Relaxed structures: InGa2AlSb4

Hydrostatic pressure was applied to InGa2AlSb4. The atoms and the lattice relaxed at each pressure.

InGa2AlSb4 (Pmm2), at 2 GPa, relaxed in r2SCAN:
{"group": "Pmm2", "cell": {"a": 4.363, "b": 4.367, "c": 12.357}, "sites": [["Al", "1a", 0, 0, 0.0081], ["Ga", "1a", 0, 0, 0.4916], ["Ga", "1d", 0.5, 0.5, 0.2509], ["In", "1d", 0.5, 0.5, 0.7492], ["Sb", "1b", 0, 0.5, 0.3713], ["Sb", "1b", 0, 0.5, 0.8877], ["Sb", "1c", 0.5, 0, 0.1301], ["Sb", "1c", 0.5, 0, 0.6113]]}

InGa2AlSb4 (Pmm2), at 2 GPa, relaxed in PBEsol:
{"group": "Pmm2", "cell": {"a": 4.347, "b": 4.352, "c": 12.28}, "sites": [["Al", "1a", 0, 0, 0.008], ["Ga", "1a", 0, 0, 0.4916], ["Ga", "1d", 0.5, 0.5, 0.2509], ["In", "1d", 0.5, 0.5, 0.7491], ["Sb", "1b", 0, 0.5, 0.3714], ["Sb", "1b", 0, 0.5, 0.8874], ["Sb", "1c", 0.5, 0, 0.1302], ["Sb", "1c", 0.5, 0, 0.6113]]}

InGa2AlSb4 (Pmm2), at 4 GPa, relaxed in r2SCAN:
{"group": "Pmm2", "cell": {"a": 4.318, "b": 4.323, "c": 12.229}, "sites": [["Al", "1a", 0, 0, 0.0082], ["Ga", "1a", 0, 0, 0.4914], ["Ga", "1d", 0.5, 0.5, 0.2509], ["In", "1d", 0.5, 0.5, 0.7491], ["Sb", "1b", 0, 0.5, 0.3712], ["Sb", "1b", 0, 0.5, 0.8879], ["Sb", "1c", 0.5, 0, 0.1302], ["Sb", "1c", 0.5, 0, 0.611]]}

InGa2AlSb4 (Pmm2), at 4 GPa, relaxed in PBEsol:
{"group": "Pmm2", "cell": {"a": 4.301, "b": 4.307, "c": 12.153}, "sites": [["Al", "1a", 0, 0, 0.0081], ["Ga", "1a", 0, 0, 0.4915], ["Ga", "1d", 0.5, 0.5, 0.251], ["In", "1d", 0.5, 0.5, 0.749], ["Sb", "1b", 0, 0.5, 0.3713], ["Sb", "1b", 0, 0.5, 0.8876], ["Sb", "1c", 0.5, 0, 0.1304], ["Sb", "1c", 0.5, 0, 0.6111]]}

InGa2AlSb4 (Pmm2), at 6 GPa, relaxed in r2SCAN:
{"group": "Pmm2", "cell": {"a": 4.278, "b": 4.284, "c": 12.121}, "sites": [["Al", "1a", 0, 0, 0.0083], ["Ga", "1a", 0, 0, 0.4913], ["Ga", "1d", 0.5, 0.5, 0.2509], ["In", "1d", 0.5, 0.5, 0.7491], ["Sb", "1b", 0, 0.5, 0.3712], ["Sb", "1b", 0, 0.5, 0.888], ["Sb", "1c", 0.5, 0, 0.1303], ["Sb", "1c", 0.5, 0, 0.6108]]}

InGa2AlSb4 (Pmm2), at 6 GPa, relaxed in PBEsol:
{"group": "Pmm2", "cell": {"a": 4.261, "b": 4.268, "c": 12.038}, "sites": [["Al", "1a", 0, 0, 0.0082], ["Ga", "1a", 0, 0, 0.4914], ["Ga", "1d", 0.5, 0.5, 0.251], ["In", "1d", 0.5, 0.5, 0.749], ["Sb", "1b", 0, 0.5, 0.3713], ["Sb", "1b", 0, 0.5, 0.8878], ["Sb", "1c", 0.5, 0, 0.1305], ["Sb", "1c", 0.5, 0, 0.6109]]}
